Crystal record: Au5BiS4 (P-1)

The starting structure is a calculated one from the Alexandria database (agm006133802).

r2SCAN: meta-GGA DFT (our DFT code), gave the structure
HSE06: hybrid DFT (our DFT code), at the r2SCAN geometry
PBEsol: plane-wave DFT (our DFT code), relaxed for itself
r2SCAN+SOC: meta-GGA DFT (our DFT code), at the r2SCAN geometry

Computing times, on virtual CPUs of a shared AMD EPYC server
Method | k-points | One run
r2SCAN (our DFT code) | 8×5×5 | 1.7 min on 2 CPUs
r2SCAN (VASP) | 8×5×5 | not given
PBEsol (our DFT code) | 8×5×5 | 2.2 min on 1 CPU
r2SCAN+SOC (our DFT code) | 8×5×5 | 81 s on 6 CPUs
OFR2 (VASP) | 8×5×5 | not given
mBEEF (VASP) | 8×5×5 | not given
HSE06 (our DFT code) | 5×3×3 | 88 s on 2 CPUs
One run is the wall time to compute the 10-atom cell from scratch, at fixed geometry with those k-points, plus any analysis of its bands, orbitals and charges, which differs between methods.

The formation energy's elemental references include the S8 molecule. The density of states is a broadened average over interpolated bands, and can be 20% or more from the value at the Fermi level itself.

The crystal is triclinic (P-1). Its primitive cell in fractional coordinates:
a, b, c = 4.279, 7.688, 7.665 Å; α, β, γ = 70.74°, 83.05°, 90.88°
S 0.8612 0.7741 0.7844
S 0.1388 0.2259 0.2156
S 0.5441 0.2034 0.7629
S 0.4559 0.7966 0.2371
Au 0 0.5 0
Au 0.7915 0.2041 0.4781
Au 0.2085 0.7959 0.5219
Au 0.5813 0.5124 0.7406
Au 0.4187 0.4876 0.2594
Bi 0 0 0

Property | Method and value
Band gap (eV) | r2SCAN gives 0.21, HSE06 gives 0.64, PBEsol gives 0.00, r2SCAN+SOC gives 0.00
Formation energy (eV/atom) | r2SCAN gives −0.109, PBEsol gives −0.043
Volume per atom (Å³) | r2SCAN gives 23.59, PBEsol gives 22.25
Bulk modulus (GPa) | PBEsol gives 31
Density of states at E_F (states/eV per atom) | PBEsol gives 0.05, r2SCAN+SOC gives 0.07
Shear modulus (GPa) | PBEsol gives 13
Debye temperature from elasticity (K) | PBEsol gives 134
Highest phonon at Γ (cm⁻¹) | PBEsol gives 360

At 0 K, PBEsol finds no imaginary vibration at the zone centre.